Relaxed structures: Ti6Rh7Al16

In Ti6Rh7Al16, one Rh atom in 7 (site 1 of 2) was replaced by Ni or Au. All runs used one cell of 29 atoms, in which the atoms and the lattice relaxed.

Ti6Rh7Al16 (Fm-3m), relaxed in BEEF-vdW (VASP):
{"group": "Fm-3m", "cell": {"a": 12.131}, "sites": [["Al", "32f", 0.1201, 0.1201, 0.1201], ["Al", "32f", 0.1586, 0.1586, 0.3414], ["Rh", "4a", 0, 0, 0], ["Rh", "24d", 0, 0.25, 0.25], ["Ti", "24e", 0, 0, 0.3215]]}

Ti6Rh7Al16 (Fm-3m), relaxed in HSEsol (our DFT code):
{"group": "Fm-3m", "cell": {"a": 11.953}, "sites": [["Al", "32f", 0.12, 0.12, 0.12], ["Al", "32f", 0.1581, 0.1581, 0.3419], ["Rh", "4a", 0, 0, 0], ["Rh", "24d", 0, 0.25, 0.25], ["Ti", "24e", 0, 0, 0.3246]]}

Ni substituting for Rh (site 1 of 2) in Ti6Rh7Al16 (Fm-3m), 1 in 7, relaxed in r2SCAN (our DFT code):
{"group": "Fm-3m", "cell": {"a": 12.002}, "sites": [["Al", "32f", 0.118, 0.118, 0.118], ["Al", "32f", 0.1597, 0.1597, 0.3403], ["Ni", "4a", 0, 0, 0], ["Rh", "24d", 0, 0.25, 0.25], ["Ti", "24e", 0, 0, 0.3225]]}

Ni substituting for Rh (site 1 of 2) in Ti6Rh7Al16 (Fm-3m), 1 in 7, relaxed in PBEsol (our DFT code):
{"group": "Fm-3m", "cell": {"a": 11.972}, "sites": [["Al", "32f", 0.118, 0.118, 0.118], ["Al", "32f", 0.1589, 0.1589, 0.3411], ["Ni", "4a", 0, 0, 0], ["Rh", "24d", 0, 0.25, 0.25], ["Ti", "24e", 0, 0, 0.323]]}

Ni substituting for Rh (site 1 of 2) in Ti6Rh7Al16 (Fm-3m), 1 in 7, relaxed in BEEF-vdW (VASP):
{"group": "Fm-3m", "cell": {"a": 12.09}, "sites": [["Al", "32f", 0.1181, 0.1181, 0.1181], ["Al", "32f", 0.1593, 0.1593, 0.3407], ["Ni", "4a", 0, 0, 0], ["Rh", "24d", 0, 0.25, 0.25], ["Ti", "24e", 0, 0, 0.3231]]}

Ni substituting for Rh (site 1 of 2) in Ti6Rh7Al16 (Fm-3m), 1 in 7, relaxed in r2SCAN+rVV10 (our DFT code):
{"group": "Fm-3m", "cell": {"a": 11.982}, "sites": [["Al", "32f", 0.118, 0.118, 0.118], ["Al", "32f", 0.1597, 0.1597, 0.3403], ["Ni", "4a", 0, 0, 0], ["Rh", "24d", 0, 0.25, 0.25], ["Ti", "24e", 0, 0, 0.3222]]}

Ni substituting for Rh (site 1 of 2) in Ti6Rh7Al16 (Fm-3m), 1 in 7, relaxed in HSE06 (our DFT code):
{"group": "Fm-3m", "cell": {"a": 11.985}, "sites": [["Al", "32f", 0.1183, 0.1183, 0.1183], ["Al", "32f", 0.1586, 0.1586, 0.3414], ["Ni", "4a", 0, 0, 0], ["Rh", "24d", 0, 0.25, 0.25], ["Ti", "24e", 0, 0, 0.3256]]}

Au substituting for Rh (site 1 of 2) in Ti6Rh7Al16 (Fm-3m), 1 in 7, relaxed in r2SCAN (our DFT code):
{"group": "Fm-3m", "cell": {"a": 12.102}, "sites": [["Al", "32f", 0.1233, 0.1233, 0.1233], ["Al", "32f", 0.1577, 0.1577, 0.3423], ["Au", "4a", 0, 0, 0], ["Rh", "24d", 0, 0.25, 0.25], ["Ti", "24e", 0, 0, 0.3246]]}

Au substituting for Rh (site 1 of 2) in Ti6Rh7Al16 (Fm-3m), 1 in 7, relaxed in PBEsol (our DFT code):
{"group": "Fm-3m", "cell": {"a": 12.069}, "sites": [["Al", "32f", 0.1233, 0.1233, 0.1233], ["Al", "32f", 0.1572, 0.1572, 0.3428], ["Au", "4a", 0, 0, 0], ["Rh", "24d", 0, 0.25, 0.25], ["Ti", "24e", 0, 0, 0.3247]]}

Au substituting for Rh (site 1 of 2) in Ti6Rh7Al16 (Fm-3m), 1 in 7, relaxed in BEEF-vdW (VASP):
{"group": "Fm-3m", "cell": {"a": 12.191}, "sites": [["Al", "32f", 0.1236, 0.1236, 0.1236], ["Al", "32f", 0.1574, 0.1574, 0.3426], ["Au", "4a", 0, 0, 0], ["Rh", "24d", 0, 0.25, 0.25], ["Ti", "24e", 0, 0, 0.3247]]}

Au substituting for Rh (site 1 of 2) in Ti6Rh7Al16 (Fm-3m), 1 in 7, relaxed in r2SCAN+rVV10 (our DFT code):
{"group": "Fm-3m", "cell": {"a": 12.081}, "sites": [["Al", "32f", 0.1233, 0.1233, 0.1233], ["Al", "32f", 0.1577, 0.1577, 0.3423], ["Au", "4a", 0, 0, 0], ["Rh", "24d", 0, 0.25, 0.25], ["Ti", "24e", 0, 0, 0.3242]]}

Au substituting for Rh (site 1 of 2) in Ti6Rh7Al16 (Fm-3m), 1 in 7, relaxed in HSE06 (our DFT code):
{"group": "Fm-3m", "cell": {"a": 12.081}, "sites": [["Al", "32f", 0.1236, 0.1236, 0.1236], ["Al", "32f", 0.157, 0.157, 0.343], ["Au", "4a", 0, 0, 0], ["Rh", "24d", 0, 0.25, 0.25], ["Ti", "24e", 0, 0, 0.3268]]}

Au substituting for Rh (site 1 of 2) in Ti6Rh7Al16 (Fm-3m), 1 in 7, relaxed in HSEsol (our DFT code):
{"group": "Fm-3m", "cell": {"a": 12.009}, "sites": [["Al", "32f", 0.1235, 0.1235, 0.1235], ["Al", "32f", 0.1569, 0.1569, 0.3431], ["Au", "4a", 0, 0, 0], ["Rh", "24d", 0, 0.25, 0.25], ["Ti", "24e", 0, 0, 0.3265]]}
